Relaxed structures: C4H5NO4S

Biaxial strain was applied to C4H5NO4S in the (001) plane. Positive strain is tensile. The atoms and the rest of the lattice relaxed, so that the only stress is the imposed one.

C4H5NO4S (P-1), relaxed in HSE06+D3 (VASP):
{"group": "P-1", "cell": {"a": 6.394, "b": 7.336, "c": 7.552, "alpha": 63.06, "beta": 73.52, "gamma": 78.35}, "sites": [["C", "2i", 0.1356, 0.2493, 0.272], ["C", "2i", 0.2136, 0.4447, 0.1203], ["C", "2i", 0.2642, 0.5816, 0.1699], ["C", "2i", 0.3152, 0.7945, 0.0345], ["H", "2i", 0.083, 0.0619, 0.5854], ["H", "2i", 0.1883, 0.9006, 0.0774], ["H", "2i", 0.2117, 0.4865, 0.9641], ["H", "2i", 0.3239, 0.8252, 0.878], ["H", "2i", 0.4697, 0.8202, 0.0508], ["N", "2i", 0.1557, 0.1922, 0.4673], ["O", "2i", 0.0455, 0.1408, 0.2352], ["O", "2i", 0.245, 0.2793, 0.715], ["O", "2i", 0.2656, 0.5319, 0.3695], ["O", "2i", 0.4598, 0.7569, 0.5577], ["S", "2i", 0.319, 0.2988, 0.5137]]}

C4H5NO4S (P-1), +1.5% biaxial strain in the (001) plane, relaxed in HSE06+D3 (VASP):
{"group": "P-1", "cell": {"a": 6.486, "b": 7.459, "c": 7.485, "alpha": 62.87, "beta": 72.55, "gamma": 78.35}, "sites": [["C", "2i", 0.1349, 0.2509, 0.2733], ["C", "2i", 0.2117, 0.4457, 0.1219], ["C", "2i", 0.2628, 0.5772, 0.175], ["C", "2i", 0.3132, 0.7882, 0.0411], ["H", "2i", 0.0866, 0.0579, 0.588], ["H", "2i", 0.1873, 0.8902, 0.0884], ["H", "2i", 0.209, 0.4912, 0.9636], ["H", "2i", 0.3221, 0.8221, 0.8818], ["H", "2i", 0.466, 0.8136, 0.056], ["N", "2i", 0.1571, 0.189, 0.4707], ["O", "2i", 0.0444, 0.1468, 0.2349], ["O", "2i", 0.2459, 0.2671, 0.7245], ["O", "2i", 0.2651, 0.5228, 0.3777], ["O", "2i", 0.462, 0.759, 0.5596], ["S", "2i", 0.3188, 0.2921, 0.5182]]}

C4H5NO4S (P-1), +1.5% biaxial strain in the (001) plane, relaxed in rVV10 (our DFT code):
{"group": "P-1", "cell": {"a": 6.419, "b": 7.422, "c": 7.473, "alpha": 63.27, "beta": 72.41, "gamma": 77.49}, "sites": [["C", "2i", 0.1346, 0.254, 0.2702], ["C", "2i", 0.212, 0.4488, 0.1205], ["C", "2i", 0.2651, 0.5826, 0.173], ["C", "2i", 0.3137, 0.7949, 0.0369], ["H", "2i", 0.0846, 0.0577, 0.588], ["H", "2i", 0.188, 0.9003, 0.0871], ["H", "2i", 0.2073, 0.4946, 0.9617], ["H", "2i", 0.3158, 0.8278, 0.8784], ["H", "2i", 0.4721, 0.8199, 0.0462], ["N", "2i", 0.1539, 0.1909, 0.4713], ["O", "2i", 0.0434, 0.149, 0.23], ["O", "2i", 0.2479, 0.2693, 0.7322], ["O", "2i", 0.2707, 0.532, 0.376], ["O", "2i", 0.449, 0.7669, 0.557], ["S", "2i", 0.3242, 0.2904, 0.5222]]}

C4H5NO4S (P-1), +1.5% biaxial strain in the (001) plane, relaxed in r2SCAN+D3(BJ) (our DFT code):
{"group": "P-1", "cell": {"a": 6.278, "b": 7.511, "c": 7.568, "alpha": 61.92, "beta": 72.9, "gamma": 78.04}, "sites": [["C", "2i", 0.1365, 0.2525, 0.2704], ["C", "2i", 0.2149, 0.4477, 0.1201], ["C", "2i", 0.2655, 0.5801, 0.1717], ["C", "2i", 0.3153, 0.7918, 0.0357], ["H", "2i", 0.0804, 0.0585, 0.5872], ["H", "2i", 0.1868, 0.8931, 0.0835], ["H", "2i", 0.2126, 0.4947, 0.9622], ["H", "2i", 0.3194, 0.827, 0.8784], ["H", "2i", 0.4744, 0.8171, 0.0479], ["N", "2i", 0.1522, 0.191, 0.47], ["O", "2i", 0.0486, 0.147, 0.2311], ["O", "2i", 0.2437, 0.2675, 0.7246], ["O", "2i", 0.2677, 0.5271, 0.3728], ["O", "2i", 0.4507, 0.762, 0.5557], ["S", "2i", 0.321, 0.2914, 0.5189]]}

C4H5NO4S (P-1), +1.5% biaxial strain in the (001) plane, relaxed in r2SCAN+rVV10 (our DFT code):
{"group": "P-1", "cell": {"a": 6.218, "b": 7.494, "c": 7.542, "alpha": 61.56, "beta": 73.3, "gamma": 77.78}, "sites": [["C", "2i", 0.1375, 0.2528, 0.2692], ["C", "2i", 0.217, 0.4483, 0.1171], ["C", "2i", 0.2664, 0.5823, 0.1677], ["C", "2i", 0.317, 0.7948, 0.0295], ["H", "2i", 0.0771, 0.0601, 0.5887], ["H", "2i", 0.1862, 0.898, 0.074], ["H", "2i", 0.2167, 0.4941, 0.9579], ["H", "2i", 0.3237, 0.829, 0.8709], ["H", "2i", 0.4765, 0.8198, 0.0445], ["N", "2i", 0.1501, 0.1928, 0.4705], ["O", "2i", 0.0512, 0.1458, 0.2296], ["O", "2i", 0.24, 0.272, 0.7256], ["O", "2i", 0.2663, 0.5306, 0.37], ["O", "2i", 0.4501, 0.7623, 0.5507], ["S", "2i", 0.3193, 0.2937, 0.5203]]}

C4H5NO4S (P-1), +3% biaxial strain in the (001) plane, relaxed in HSE06+D3 (VASP):
{"group": "P-1", "cell": {"a": 6.582, "b": 7.431, "c": 7.57, "alpha": 62.67, "beta": 78.35, "gamma": 72.04}, "sites": [["C", "2i", 0.1338, 0.2751, 0.2514], ["C", "2i", 0.2099, 0.1241, 0.445], ["C", "2i", 0.2615, 0.1799, 0.572], ["C", "2i", 0.3118, 0.047, 0.781], ["H", "2i", 0.0889, 0.5907, 0.0546], ["H", "2i", 0.187, 0.0967, 0.8801], ["H", "2i", 0.2068, 0.9639, 0.4932], ["H", "2i", 0.3216, 0.8854, 0.817], ["H", "2i", 0.4623, 0.0622, 0.8057], ["N", "2i", 0.1572, 0.4744, 0.1859], ["O", "2i", 0.0429, 0.2353, 0.1514], ["O", "2i", 0.2452, 0.7334, 0.2568], ["O", "2i", 0.2638, 0.3853, 0.5142], ["O", "2i", 0.4662, 0.5581, 0.7624], ["S", "2i", 0.3173, 0.5235, 0.2857]]}

C4H5NO4S (P-1), +3% biaxial strain in the (001) plane, relaxed in rVV10 (our DFT code):
{"group": "P-1", "cell": {"a": 6.514, "b": 7.388, "c": 7.533, "alpha": 63.48, "beta": 77.51, "gamma": 71.36}, "sites": [["C", "2i", 0.1319, 0.2734, 0.2553], ["C", "2i", 0.2081, 0.1258, 0.449], ["C", "2i", 0.2631, 0.1832, 0.5763], ["C", "2i", 0.3116, 0.0501, 0.7861], ["H", "2i", 0.089, 0.5907, 0.0521], ["H", "2i", 0.1881, 0.1071, 0.8873], ["H", "2i", 0.2012, 0.9651, 0.4995], ["H", "2i", 0.3121, 0.8891, 0.8229], ["H", "2i", 0.4693, 0.0569, 0.8097], ["N", "2i", 0.1546, 0.4763, 0.1866], ["O", "2i", 0.0395, 0.2306, 0.1558], ["O", "2i", 0.2509, 0.7445, 0.2532], ["O", "2i", 0.271, 0.3892, 0.5199], ["O", "2i", 0.4508, 0.5594, 0.7718], ["S", "2i", 0.3248, 0.5287, 0.2809]]}

C4H5NO4S (P-1), +3% biaxial strain in the (001) plane, relaxed in r2SCAN+D3(BJ) (our DFT code):
{"group": "P-1", "cell": {"a": 6.371, "b": 7.503, "c": 7.621, "alpha": 61.8, "beta": 78.04, "gamma": 72.25}, "sites": [["C", "2i", 0.1349, 0.2722, 0.2533], ["C", "2i", 0.2127, 0.1225, 0.4473], ["C", "2i", 0.2643, 0.1774, 0.5746], ["C", "2i", 0.314, 0.0428, 0.7843], ["H", "2i", 0.0827, 0.5901, 0.0548], ["H", "2i", 0.1868, 0.0942, 0.8822], ["H", "2i", 0.2093, 0.9626, 0.4975], ["H", "2i", 0.3184, 0.883, 0.8221], ["H", "2i", 0.4711, 0.0546, 0.8088], ["N", "2i", 0.152, 0.4741, 0.1878], ["O", "2i", 0.0465, 0.231, 0.1521], ["O", "2i", 0.2438, 0.7346, 0.2558], ["O", "2i", 0.2675, 0.3814, 0.5175], ["O", "2i", 0.4547, 0.5546, 0.7667], ["S", "2i", 0.3198, 0.5247, 0.2839]]}

C4H5NO4S (P-1), +3% biaxial strain in the (001) plane, relaxed in r2SCAN+rVV10 (our DFT code):
{"group": "P-1", "cell": {"a": 6.31, "b": 7.486, "c": 7.605, "alpha": 61.51, "beta": 77.78, "gamma": 72.36}, "sites": [["C", "2i", 0.1362, 0.2709, 0.2539], ["C", "2i", 0.2146, 0.1197, 0.4484], ["C", "2i", 0.2649, 0.1738, 0.5772], ["C", "2i", 0.3146, 0.0375, 0.7879], ["H", "2i", 0.0808, 0.5912, 0.0559], ["H", "2i", 0.1848, 0.0869, 0.887], ["H", "2i", 0.2128, 0.9587, 0.498], ["H", "2i", 0.3208, 0.8767, 0.8251], ["H", "2i", 0.4724, 0.0508, 0.8128], ["N", "2i", 0.1511, 0.4742, 0.1893], ["O", "2i", 0.049, 0.2297, 0.1513], ["O", "2i", 0.2417, 0.7348, 0.2595], ["O", "2i", 0.2664, 0.3787, 0.5211], ["O", "2i", 0.4524, 0.5527, 0.7654], ["S", "2i", 0.3194, 0.5248, 0.2864]]}

C4H5NO4S (P-1), +4.5% biaxial strain in the (001) plane, relaxed in HSE06+D3 (VASP):
{"group": "P-1", "cell": {"a": 6.678, "b": 7.409, "c": 7.68, "alpha": 62.03, "beta": 78.36, "gamma": 71.51}, "sites": [["C", "2i", 0.1328, 0.2756, 0.253], ["C", "2i", 0.209, 0.1233, 0.4459], ["C", "2i", 0.2605, 0.1802, 0.5696], ["C", "2i", 0.3116, 0.0464, 0.7772], ["H", "2i", 0.0889, 0.593, 0.053], ["H", "2i", 0.1875, 0.0965, 0.8741], ["H", "2i", 0.2065, 0.9615, 0.4961], ["H", "2i", 0.3237, 0.8827, 0.8149], ["H", "2i", 0.4594, 0.0623, 0.8015], ["N", "2i", 0.1559, 0.4768, 0.1848], ["O", "2i", 0.0425, 0.2355, 0.1556], ["O", "2i", 0.2409, 0.7392, 0.2507], ["O", "2i", 0.2619, 0.3878, 0.5092], ["O", "2i", 0.4723, 0.5564, 0.7639], ["S", "2i", 0.3135, 0.5267, 0.2822]]}

C4H5NO4S (P-1), +4.5% biaxial strain in the (001) plane, relaxed in rVV10 (our DFT code):
{"group": "P-1", "cell": {"a": 6.609, "b": 7.35, "c": 7.643, "alpha": 62.63, "beta": 77.5, "gamma": 71.18}, "sites": [["C", "2i", 0.1327, 0.2727, 0.2561], ["C", "2i", 0.2088, 0.1224, 0.4491], ["C", "2i", 0.2623, 0.1799, 0.5744], ["C", "2i", 0.3108, 0.0443, 0.7833], ["H", "2i", 0.0883, 0.5939, 0.0519], ["H", "2i", 0.1862, 0.0988, 0.8826], ["H", "2i", 0.2035, 0.9593, 0.5003], ["H", "2i", 0.3165, 0.8804, 0.8202], ["H", "2i", 0.4641, 0.0544, 0.8078], ["N", "2i", 0.1538, 0.4787, 0.186], ["O", "2i", 0.0416, 0.2301, 0.1583], ["O", "2i", 0.2444, 0.7506, 0.2511], ["O", "2i", 0.268, 0.3887, 0.517], ["O", "2i", 0.4581, 0.554, 0.7717], ["S", "2i", 0.3199, 0.5326, 0.2795]]}

C4H5NO4S (P-1), +4.5% biaxial strain in the (001) plane, relaxed in r2SCAN+D3(BJ) (our DFT code):
{"group": "P-1", "cell": {"a": 6.464, "b": 7.474, "c": 7.733, "alpha": 61.13, "beta": 78.04, "gamma": 71.97}, "sites": [["C", "2i", 0.1344, 0.2723, 0.2543], ["C", "2i", 0.2123, 0.1209, 0.4473], ["C", "2i", 0.2632, 0.1764, 0.5719], ["C", "2i", 0.3132, 0.0405, 0.7803], ["H", "2i", 0.0829, 0.5925, 0.0537], ["H", "2i", 0.186, 0.0907, 0.8763], ["H", "2i", 0.2098, 0.9592, 0.4989], ["H", "2i", 0.3213, 0.8783, 0.819], ["H", "2i", 0.4667, 0.0543, 0.805], ["N", "2i", 0.151, 0.4765, 0.1867], ["O", "2i", 0.0467, 0.2309, 0.1555], ["O", "2i", 0.239, 0.7403, 0.2511], ["O", "2i", 0.265, 0.3828, 0.513], ["O", "2i", 0.4614, 0.5513, 0.7678], ["S", "2i", 0.3157, 0.5282, 0.2811]]}

C4H5NO4S (P-1), +4.5% biaxial strain in the (001) plane, relaxed in r2SCAN+rVV10 (our DFT code):
{"group": "P-1", "cell": {"a": 6.403, "b": 7.449, "c": 7.716, "alpha": 61.23, "beta": 77.78, "gamma": 71.64}, "sites": [["C", "2i", 0.1345, 0.2726, 0.255], ["C", "2i", 0.2122, 0.1217, 0.4487], ["C", "2i", 0.2633, 0.1784, 0.5728], ["C", "2i", 0.3133, 0.043, 0.7817], ["H", "2i", 0.0831, 0.5934, 0.0526], ["H", "2i", 0.1851, 0.0956, 0.8777], ["H", "2i", 0.2097, 0.9591, 0.5012], ["H", "2i", 0.3198, 0.8802, 0.8214], ["H", "2i", 0.4694, 0.0554, 0.8057], ["N", "2i", 0.151, 0.4775, 0.1866], ["O", "2i", 0.0468, 0.2302, 0.1563], ["O", "2i", 0.2414, 0.7425, 0.249], ["O", "2i", 0.2654, 0.3856, 0.5129], ["O", "2i", 0.4564, 0.5535, 0.7682], ["S", "2i", 0.3179, 0.5289, 0.2803]]}

C4H5NO4S (P-1), +4.5% biaxial strain in the (001) plane, other dimensions held, relaxed in HSE06+D3 (VASP):
{"group": "P-1", "cell": {"a": 6.678, "b": 7.619, "c": 7.681, "alpha": 62.17, "beta": 78.35, "gamma": 72.85}, "sites": [["C", "2i", 0.132, 0.2782, 0.2492], ["C", "2i", 0.2073, 0.1295, 0.4405], ["C", "2i", 0.2585, 0.1827, 0.5663], ["C", "2i", 0.3083, 0.0509, 0.773], ["H", "2i", 0.0887, 0.5876, 0.0557], ["H", "2i", 0.1869, 0.0979, 0.8717], ["H", "2i", 0.2036, 0.9729, 0.4878], ["H", "2i", 0.3158, 0.8934, 0.8092], ["H", "2i", 0.4573, 0.0658, 0.7964], ["N", "2i", 0.1558, 0.4733, 0.1848], ["O", "2i", 0.0419, 0.2398, 0.1506], ["O", "2i", 0.2443, 0.7254, 0.2548], ["O", "2i", 0.2612, 0.3834, 0.5096], ["O", "2i", 0.4738, 0.5557, 0.7652], ["S", "2i", 0.314, 0.5214, 0.283]]}

C4H5NO4S (P-1), +4.5% biaxial strain in the (001) plane, other dimensions held, relaxed in rVV10 (our DFT code):
{"group": "P-1", "cell": {"a": 6.608, "b": 7.633, "c": 7.643, "alpha": 62.32, "beta": 77.49, "gamma": 73.08}, "sites": [["C", "2i", 0.132, 0.2756, 0.2519], ["C", "2i", 0.2079, 0.1284, 0.4434], ["C", "2i", 0.2606, 0.1805, 0.572], ["C", "2i", 0.3085, 0.0459, 0.7804], ["H", "2i", 0.0858, 0.5879, 0.0556], ["H", "2i", 0.1877, 0.0942, 0.8829], ["H", "2i", 0.2023, 0.9717, 0.491], ["H", "2i", 0.309, 0.8896, 0.8154], ["H", "2i", 0.4628, 0.0558, 0.8031], ["N", "2i", 0.1522, 0.4743, 0.1868], ["O", "2i", 0.0419, 0.2353, 0.1522], ["O", "2i", 0.2457, 0.7326, 0.2574], ["O", "2i", 0.2665, 0.3808, 0.5193], ["O", "2i", 0.4622, 0.5499, 0.774], ["S", "2i", 0.3187, 0.5263, 0.2813]]}

C4H5NO4S (P-1), +4.5% biaxial strain in the (001) plane, other dimensions held, relaxed in r2SCAN+D3(BJ) (our DFT code):
{"group": "P-1", "cell": {"a": 6.464, "b": 7.712, "c": 7.735, "alpha": 61.05, "beta": 78.04, "gamma": 73.28}, "sites": [["C", "2i", 0.1333, 0.2757, 0.2516], ["C", "2i", 0.2107, 0.1281, 0.4435], ["C", "2i", 0.2622, 0.1801, 0.5695], ["C", "2i", 0.3113, 0.0464, 0.7774], ["H", "2i", 0.0828, 0.587, 0.0557], ["H", "2i", 0.1883, 0.0945, 0.8752], ["H", "2i", 0.2067, 0.9719, 0.4933], ["H", "2i", 0.3128, 0.8908, 0.8157], ["H", "2i", 0.467, 0.0579, 0.8004], ["N", "2i", 0.1507, 0.4732, 0.1868], ["O", "2i", 0.0452, 0.2361, 0.1522], ["O", "2i", 0.243, 0.7265, 0.2534], ["O", "2i", 0.2657, 0.3792, 0.5132], ["O", "2i", 0.4625, 0.5501, 0.7707], ["S", "2i", 0.3168, 0.5232, 0.2809]]}

C4H5NO4S (P-1), +4.5% biaxial strain in the (001) plane, other dimensions held, relaxed in r2SCAN+rVV10 (our DFT code):
{"group": "P-1", "cell": {"a": 6.402, "b": 7.684, "c": 7.718, "alpha": 60.89, "beta": 77.79, "gamma": 73.52}, "sites": [["C", "2i", 0.134, 0.2746, 0.2518], ["C", "2i", 0.2128, 0.1255, 0.4435], ["C", "2i", 0.2627, 0.1769, 0.5713], ["C", "2i", 0.313, 0.0413, 0.7794], ["H", "2i", 0.0795, 0.5882, 0.0574], ["H", "2i", 0.1873, 0.0861, 0.8792], ["H", "2i", 0.2112, 0.9682, 0.4919], ["H", "2i", 0.3176, 0.8846, 0.8164], ["H", "2i", 0.469, 0.0558, 0.8021], ["N", "2i", 0.1483, 0.4737, 0.1888], ["O", "2i", 0.0472, 0.2346, 0.1511], ["O", "2i", 0.2378, 0.7277, 0.2584], ["O", "2i", 0.2632, 0.3772, 0.5167], ["O", "2i", 0.4624, 0.5452, 0.7701], ["S", "2i", 0.3142, 0.5247, 0.2837]]}
